Crystal record: Ag2Zn3Al3 (R32)

The starting structure is a calculated one from the Alexandria database (agm005577458).

Our DFT code relaxed the cell in r2SCAN, with our DFT code's soft PAW datasets, plane waves to 500 eV, Gaussian smearing of 0.1 eV. A copy was also relaxed with the hybrid HSE06 (our DFT code), PBEsol (our DFT code) and the machine-learned potential PET-OMat-S.

Computing times, on virtual CPUs of a shared AMD EPYC server
Method | k-points | One run
r2SCAN (our DFT code) | 7×7×7 | 61 s on 1 CPU
PBEsol (our DFT code) | 7×7×7 | 28 s on 1 CPU
r2SCAN+SOC (our DFT code) | 7×7×7 | 1.9 min on 1 CPU
OFR2 (VASP) | 7×7×7 | not given
HSEsol (our DFT code) | 6×6×6 | 1.9 min on 4 CPUs
HSE06 (our DFT code) | 6×6×6 | 84 s on 4 CPUs
PET-OMat-S | n/a | under 1 s on 1 CPU
One run is the wall time to compute the 8-atom cell from scratch, at fixed geometry with those k-points, plus any analysis of its bands, orbitals and charges, which differs between methods.

r2SCAN: This metal's shear constants change too much with the k-mesh or smearing to give. HSE06 tends to make a metal's bands too wide and its moments too large, so a GGA is often nearer to measurement. The density of states is a broadened average over interpolated bands, and can be 20% or more from the value at the Fermi level itself.

The crystal is trigonal (R32). Its primitive cell in fractional coordinates:
a, b, c = 5.017, 5.017, 5.017 Å; α, β, γ = 89.98°, 89.98°, 89.98°
Al 0.2471 0.7529 0.5
Al 0.5 0.2471 0.7529
Al 0.7529 0.5 0.2471
Zn 0.2481 0.7519 0
Zn 0 0.2481 0.7519
Zn 0.7519 0 0.2481
Ag 0.2521 0.2521 0.2521
Ag 0.7479 0.7479 0.7479

At 0 K, PBEsol finds no imaginary vibration at the zone centre.

Property | r2SCAN | HSE06 | PBEsol | PET-OMat-S
Formation energy (eV/atom) | 0.012 | −0.017 | −0.037 | −0.017
Volume per atom (Å³) | 15.78 | 16.29 | 15.60 | 16.40
Bulk modulus (GPa) | 96 | n/a | 97 | 77
Density of states at E_F (states/eV per atom) | 0.17 | 0.13 | 0.18 | n/a
Highest phonon at Γ (cm⁻¹) | n/a | 354 | 368 | 339

It has no band gap in r2SCAN. It has none in HSEsol or HSE06 either. With 9×9×9 k-points in place of 7×7×7, r2SCAN gives a density of states at E_F of 0.21 states/eV per atom.